Relaxed structures: Pb2SnS2Te

In Pb2SnS2Te, every Pb atom was replaced by Mg, Ge, Cd or Hg. Each began in the structure of Pb2SnS2Te, and the atoms and the lattice relaxed within its symmetry.

Pb2SnS2Te (I4/mmm), unstable to distortion according to a learned potential, relaxed in PBEsol (VASP):
{"group": "I4/mmm", "cell": {"a": 4.273, "c": 18.053}, "sites": [["Pb", "4e", 0, 0, 0.3253], ["S", "4e", 0, 0, 0.1619], ["Sn", "2a", 0, 0, 0], ["Te", "2b", 0, 0, 0.5]]}

Pb2SnS2Te (I4/mmm), unstable to distortion according to a learned potential, relaxed in rMS-RPBEl (VASP):
{"group": "I4/mmm", "cell": {"a": 4.338, "c": 18.329}, "sites": [["Pb", "4e", 0, 0, 0.3261], ["S", "4e", 0, 0, 0.1631], ["Sn", "2a", 0, 0, 0], ["Te", "2b", 0, 0, 0.5]]}

Mg2SnS2Te (I4/mmm), unstable to distortion according to a learned potential, relaxed in PBEsol (VASP):
{"group": "I4/mmm", "cell": {"a": 4.113, "c": 16.375}, "sites": [["Mg", "4e", 0, 0, 0.322], ["S", "4e", 0, 0, 0.1724], ["Sn", "2a", 0, 0, 0], ["Te", "2b", 0, 0, 0.5]]}

Mg2SnS2Te (I4/mmm), unstable to distortion according to a learned potential, relaxed in rMS-RPBEl (VASP):
{"group": "I4/mmm", "cell": {"a": 4.157, "c": 16.599}, "sites": [["Mg", "4e", 0, 0, 0.3219], ["S", "4e", 0, 0, 0.1731], ["Sn", "2a", 0, 0, 0], ["Te", "2b", 0, 0, 0.5]]}

Ge2SnS2Te (I4/mmm), unstable to distortion according to a learned potential, relaxed in PBEsol (VASP):
{"group": "I4/mmm", "cell": {"a": 4.1, "c": 16.973}, "sites": [["Ge", "4e", 0, 0, 0.3198], ["S", "4e", 0, 0, 0.1731], ["Sn", "2a", 0, 0, 0], ["Te", "2b", 0, 0, 0.5]]}

Ge2SnS2Te (I4/mmm), unstable to distortion according to a learned potential, relaxed in rMS-RPBEl (VASP):
{"group": "I4/mmm", "cell": {"a": 4.149, "c": 17.227}, "sites": [["Ge", "4e", 0, 0, 0.3201], ["S", "4e", 0, 0, 0.1741], ["Sn", "2a", 0, 0, 0], ["Te", "2b", 0, 0, 0.5]]}

Cd2SnS2Te (I4/mmm), unstable to distortion according to a learned potential, relaxed in PBEsol (VASP):
{"group": "I4/mmm", "cell": {"a": 4.16, "c": 16.546}, "sites": [["Cd", "4e", 0, 0, 0.3238], ["S", "4e", 0, 0, 0.1695], ["Sn", "2a", 0, 0, 0], ["Te", "2b", 0, 0, 0.5]]}

Cd2SnS2Te (I4/mmm), unstable to distortion according to a learned potential, relaxed in rMS-RPBEl (VASP):
{"group": "I4/mmm", "cell": {"a": 4.23, "c": 16.744}, "sites": [["Cd", "4e", 0, 0, 0.3239], ["S", "4e", 0, 0, 0.17], ["Sn", "2a", 0, 0, 0], ["Te", "2b", 0, 0, 0.5]]}

Hg2SnS2Te (I4/mmm), unstable to distortion according to a learned potential, relaxed in PBEsol (VASP):
{"group": "I4/mmm", "cell": {"a": 4.204, "c": 16.386}, "sites": [["Hg", "4e", 0, 0, 0.324], ["S", "4e", 0, 0, 0.1673], ["Sn", "2a", 0, 0, 0], ["Te", "2b", 0, 0, 0.5]]}

Hg2SnS2Te (I4/mmm), unstable to distortion according to a learned potential, relaxed in rMS-RPBEl (VASP):
{"group": "I4/mmm", "cell": {"a": 4.315, "c": 16.357}, "sites": [["Hg", "4e", 0, 0, 0.3241], ["S", "4e", 0, 0, 0.1678], ["Sn", "2a", 0, 0, 0], ["Te", "2b", 0, 0, 0.5]]}

Cd2SnS2Te (I4/mmm), held on the lattice of Pb2SnS2Te, relaxed in r2SCAN (VASP):
{"group": "I4/mmm", "cell": {"a": 4.333, "c": 18.285}, "sites": [["Cd", "4e", 0, 0, 0.3183], ["S", "4e", 0, 0, 0.1738], ["Sn", "2a", 0, 0, 0], ["Te", "2b", 0, 0, 0.5]]}

Cd2SnS2Te (I4/mmm), held on the lattice of Pb2SnS2Te, relaxed in PBEsol (VASP):
{"group": "I4/mmm", "cell": {"a": 4.275, "c": 18.039}, "sites": [["Cd", "4e", 0, 0, 0.3192], ["S", "4e", 0, 0, 0.1725], ["Sn", "2a", 0, 0, 0], ["Te", "2b", 0, 0, 0.5]]}

Cd2SnS2Te (I4/mmm), held on the lattice of Pb2SnS2Te, relaxed in rMS-RPBEl (VASP):
{"group": "I4/mmm", "cell": {"a": 4.342, "c": 18.33}, "sites": [["Cd", "4e", 0, 0, 0.3182], ["S", "4e", 0, 0, 0.1735], ["Sn", "2a", 0, 0, 0], ["Te", "2b", 0, 0, 0.5]]}
